Relaxed structures: Bi3Se2S

Films of Bi3Se2S with (11-20) faces were cut to different thicknesses. Each has the bulk's composition, and bare surfaces. The in-plane lattice was held at the bulk's, and all atoms relaxed.

The (11-20) surface of Bi3Se2S (P-3m1), 4.5 Å film, relaxed in PBEsol (VASP):
12
Lattice="8.8486 0 0 0 7.8187 0 0 0 15.2562" pbc="T T F"
Bi 5.618 0.951 6.464
Se 1.475 1.303 6.506
Se 7.373 6.516 6.506
Bi 3.23 6.868 6.464
S 4.424 3.909 6.713
Bi 0 3.909 6.927
Bi 0 0 8.329
S 4.424 0 8.543
Se 7.373 2.607 8.75
Bi 3.23 2.958 8.792
Bi 5.618 4.86 8.792
Se 1.475 5.212 8.75

The (11-20) surface of Bi3Se2S (P-3m1), 6.8 Å film, relaxed in PBEsol (VASP):
18
Lattice="8.8486 0 0 0 7.8187 0 0 0 17.5125" pbc="T T F"
Bi 5.578 1.129 6.447
Bi 3.27 6.69 6.447
Se 1.514 1.302 6.624
Se 7.335 6.517 6.624
Bi 0 3.909 6.71
S 4.424 3.909 6.718
Bi 0 0 8.756
S 4.424 0 8.756
Bi 3.091 2.58 8.756
Se 7.351 2.66 8.756
Se 1.498 5.159 8.756
Bi 5.758 5.239 8.756
Bi 0 3.909 10.802
S 4.424 3.909 10.794
Se 1.514 1.302 10.888
Se 7.335 6.517 10.888
Bi 5.578 1.129 11.065
Bi 3.27 6.69 11.065

The (11-20) surface of Bi3Se2S (P-3m1), 9.0 Å film, relaxed in PBEsol (VASP):
24
Lattice="8.8486 0 0 0 7.8187 0 0 0 19.7687" pbc="T T F"
Bi 5.642 0.935 6.196
Bi 3.207 6.883 6.196
S 4.424 3.909 6.504
Se 1.482 1.353 6.61
Se 7.366 6.466 6.61
Bi 0 3.909 6.889
S 4.424 0 8.342
Bi 0 0 8.616
Bi 3.26 2.782 8.612
Bi 5.588 5.037 8.612
Se 7.291 2.63 8.769
Se 1.558 5.189 8.769
Se 1.558 1.28 11
Se 7.291 6.539 11
Bi 5.588 1.128 11.157
Bi 0 3.909 11.152
Bi 3.26 6.691 11.157
S 4.424 3.909 11.426
Bi 0 0 12.879
Se 7.366 2.556 13.159
Se 1.482 5.262 13.159
S 4.424 0 13.265
Bi 3.207 2.974 13.573
Bi 5.642 4.845 13.573
